Computed properties of NaZrO3 (C2/m)

This crystal was modelled from KHfO3 (C2/m) by replacing Hf by Zr, then replacing K by Na.

How was it computed?
The DFT code relaxed the cell in r2SCAN, with the DFT code's soft PAW datasets, plane waves to 500 eV, Gaussian smearing of 0.02 eV. A copy was also relaxed with the hybrid HSE06 and PBEsol.

Computing times, on virtual CPUs of a shared AMD EPYC server
Method | k-points | One run
r2SCAN | 7×7×4 | 54 s on 1 CPU
PBEsol | 7×7×4 | 36 s on 1 CPU
r2SCAN+D3(BJ) | 7×7×4 | 32 s on 1 CPU
DD-r2SCANH | 4×4×2 | 64 s on 1 CPU
HSE06 | 4×4×2 | 44 s on 1 CPU
One run is the wall time to compute the 10-atom cell from scratch, at fixed geometry with those k-points, plus any analysis of its bands, orbitals and charges, which differs between methods. One run of DD-r2SCANH leaves out the run for its permittivity. Semilocal runs correct the energies, forces and stresses of HSE06 for a coarse k-mesh, and a single run's time leaves them out.

A machine-learned potential finds that this structure, once disturbed, distorts and gains at least 21 meV per atom. The HSE06 k-mesh is coarse, which can put its gap about 0.05 eV off.

What does the calculation predict?
Property | r2SCAN | HSE06 | PBEsol
Band gap (eV) | 3.65 | 4.95 | 3.20
Formation energy (eV/atom) | −2.693 | −2.564 | −2.526
Volume per atom (Å³) | 13.30 | 13.30 | 13.21
Mean static permittivity | 15.4 | n/a | 16.2
Harmonic-mean electron mass (m_e) | 1.466 | n/a | n/a
Long-wavelength refractive index | 1.89 | n/a | 1.97

In r2SCAN the gap is indirect; the valence edge is mainly O p; the conduction edge is mainly Zr d and O p. The hybrid DD-r2SCANH in a DFT program disagrees on the band gap, giving 6.29 eV.

What is known of its stability?
At 0 K, r2SCAN finds it unstable, with imaginary vibration at the zone centre (down to 74i cm⁻¹).

Where are the atoms?
data_NaZrO3
_symmetry_space_group_name_H-M 'C2/m'
_symmetry_Int_Tables_number 12
_cell_length_a 11.062
_cell_length_b 4.039
_cell_length_c 7.063
_cell_angle_alpha 90
_cell_angle_beta 122.54
_cell_angle_gamma 90
loop_
_atom_site_label
_atom_site_fract_x
_atom_site_fract_y
_atom_site_fract_z
O1 0.8416 0 0.058
O2 0.6065 0 0.219
O3 0.4268 0 0.4012
Na1 0.1376 0 0.4779
Zr1 0.3869 0 0.0672